Relaxed structures: Hf3TiSe8

One point defect at a time was put into a sheet of Hf3TiSe8: Ti-on-Hf antisite; Se-on-Hf antisite. The perfect cell has 36 atoms. Its lattice was held, and the atoms relaxed.

A sheet of Hf3TiSe8, relaxed in PBE (VASP):
36
Lattice="0 12.8951 0 -11.1675 -6.4476 0 0 0 16.2115" pbc="T T F"
Se -7.445 -2.149 6.511
Se -3.723 4.298 6.511
Se 0 10.746 6.511
Se -3.723 -2.09 6.553
Se -9.358 1.045 6.553
Se -5.532 1.045 6.553
Se -1.913 1.045 6.553
Se -7.445 4.358 6.553
Se 0 4.358 6.553
Se -9.255 7.492 6.553
Se -5.635 7.492 6.553
Se -1.81 7.492 6.553
Hf -9.306 -3.224 8.106
Hf -5.584 -3.224 8.106
Hf -7.445 0 8.106
Ti -3.723 0 8.106
Hf 0 0 8.106
Hf -9.306 3.224 8.106
Hf -5.584 3.224 8.106
Hf -1.861 3.224 8.106
Ti -7.445 6.448 8.106
Hf -3.723 6.448 8.106
Ti 0 6.448 8.106
Hf -1.861 9.671 8.106
Se -9.358 -1.045 9.658
Se -5.532 -1.045 9.658
Se -1.913 -1.045 9.658
Se -7.445 2.149 9.7
Se -3.723 2.09 9.658
Se 0 2.149 9.7
Se -9.255 5.403 9.658
Se -5.635 5.403 9.658
Se -1.81 5.403 9.658
Se -7.445 8.537 9.658
Se 0 8.537 9.658
Se -3.723 8.597 9.7

A neutral Ti-on-Hf antisite in a sheet of Hf3TiSe8, 36-atom cell, relaxed in PBE (VASP):
36
Lattice="0 12.8951 0 -11.1675 -6.4476 0 0 0 16.2115" pbc="T T F"
Se -7.453 -2.156 6.514
Se -3.715 4.292 6.514
Se 0 10.819 6.547
Se -3.718 -2.087 6.553
Se -5.522 1.043 6.556
Se -1.849 1.007 6.588
Se -9.359 1.055 6.557
Se -7.45 4.361 6.553
Se 0 4.353 6.552
Se -9.318 7.454 6.588
Se -5.645 7.491 6.556
Se -1.808 7.502 6.557
Hf -9.318 -3.244 8.106
Hf -5.584 -3.224 8.106
Hf -7.442 0 8.106
Ti -3.693 0 8.106
Ti 0 0 8.106
Hf -9.318 3.244 8.105
Hf -5.584 3.224 8.106
Hf -1.85 3.204 8.106
Ti -7.474 6.448 8.106
Hf -3.726 6.448 8.106
Ti 0 6.448 8.106
Hf -1.85 9.691 8.105
Se -1.849 -1.007 9.624
Se -9.318 5.441 9.624
Se -9.359 -1.055 9.655
Se -5.522 -1.043 9.656
Se -3.718 2.087 9.658
Se 0 2.076 9.665
Se -7.453 2.156 9.697
Se -5.645 5.405 9.656
Se -1.808 5.393 9.655
Se -7.45 8.534 9.658
Se 0 8.542 9.659
Se -3.715 8.603 9.697

A neutral Se-on-Hf antisite in a sheet of Hf3TiSe8, 36-atom cell, relaxed in PBE (VASP):
36
Lattice="0 12.8951 0 -11.1675 -6.4476 0 0 0 16.2115" pbc="T T F"
Se -7.446 -2.149 6.51
Se -3.74 -2.095 6.545
Se -9.358 1.033 6.54
Se -5.541 1.051 6.54
Se -3.721 4.298 6.51
Se -7.427 4.352 6.545
Se -5.626 7.498 6.54
Se -1.81 7.48 6.54
Se 0 10.762 6.533
Se -1.913 1.031 6.609
Se 0 4.358 6.567
Se -9.254 7.479 6.609
Hf -9.294 -3.209 8.123
Hf -5.584 -3.224 8.106
Hf -7.448 0 8.106
Ti -3.765 0 8.106
Se 0 0 8.106
Hf -9.294 3.209 8.088
Hf -5.584 3.224 8.106
Hf -1.873 3.238 8.123
Ti -7.403 6.448 8.106
Hf -3.72 6.448 8.106
Ti 0 6.448 8.106
Hf -1.873 9.657 8.088
Se -1.913 -1.031 9.602
Se -9.254 5.416 9.602
Se 0 8.537 9.645
Se -5.541 -1.051 9.671
Se -9.358 -1.033 9.672
Se -7.446 2.149 9.702
Se -3.74 2.095 9.667
Se 0 2.133 9.678
Se -5.626 5.397 9.671
Se -1.81 5.415 9.672
Se -7.427 8.543 9.667
Se -3.721 8.597 9.702
